SrCaNCl (R3m)

The starting structure is that of Sr2NCl (R-3m), with half of the Sr replaced by Ca in one ordered arrangement.

Our DFT code relaxed the cell in PBE, with our DFT code's soft PAW datasets, plane waves to 420 eV, Gaussian smearing of 0.02 eV. That geometry also served for the hybrid HSE06@PBE (GPAW) and r2SCAN (our DFT code). A copy was also relaxed with the machine-learned potential PET-OMAD-S.

Computing times, on virtual CPUs of a shared Intel Xeon (Granite Rapids) server
Method | k-points | One run
PBE (our DFT code) | 8×8×8 | 14 s on 1 CPU
r2SCAN (our DFT code) | 8×8×8 | 21 s on 1 CPU
HSE06@PBE (GPAW) | 5×5×5 | not given
PET-OMAD-S | n/a | under 1 s on 1 CPU
One run is the wall time to compute the 4-atom cell from scratch, at fixed geometry with those k-points, plus any analysis of its bands, orbitals and charges, which differs between methods.

The crystal is trigonal (R3m). Its primitive cell in extended XYZ format, in Å:
4
Lattice="1.8917 -3.2766 0 -1.8917 -3.2766 0 0 2.1844 -6.8857" pbc="T T T"
N 0 -2.184 -3.529
Cl 0 -4.369 -6.796
Ca 0 0 -4.735
Sr 0 -4.369 -2.153

Sr has 3 Cl at 3.13 and 3 N at 2.58 Å; Ca has 3 Cl at 3.00 and 3 N at 2.50 Å.

Property | Method and value
Band gap (eV) | PBE gives 2.15, HSE06@PBE gives 3.38, r2SCAN gives 2.47
Formation energy (eV/atom) | PBE gives −1.491, PET-OMAD-S gives −1.596
Volume per atom (Å³) | PBE gives 21.34, PET-OMAD-S gives 20.31
Mean static permittivity | PBE gives 15.4
Bulk modulus (GPa) | PBE gives 52, PET-OMAD-S gives 55
Harmonic-mean electron mass (m_e) | PBE gives 0.603, r2SCAN gives 0.584
Mean electronic permittivity | PBE gives 4.66, r2SCAN gives 4.28
Shear modulus (GPa) | PBE gives 32, PET-OMAD-S gives 35
Highest TO phonon at Γ (cm⁻¹) | PBE gives 397, PET-OMAD-S gives 412

In PBE the gap is direct; the valence edge is mainly N p; the conduction edge is mainly Sr d and Ca d.

At 0 K, PBE finds no imaginary vibration at the zone centre.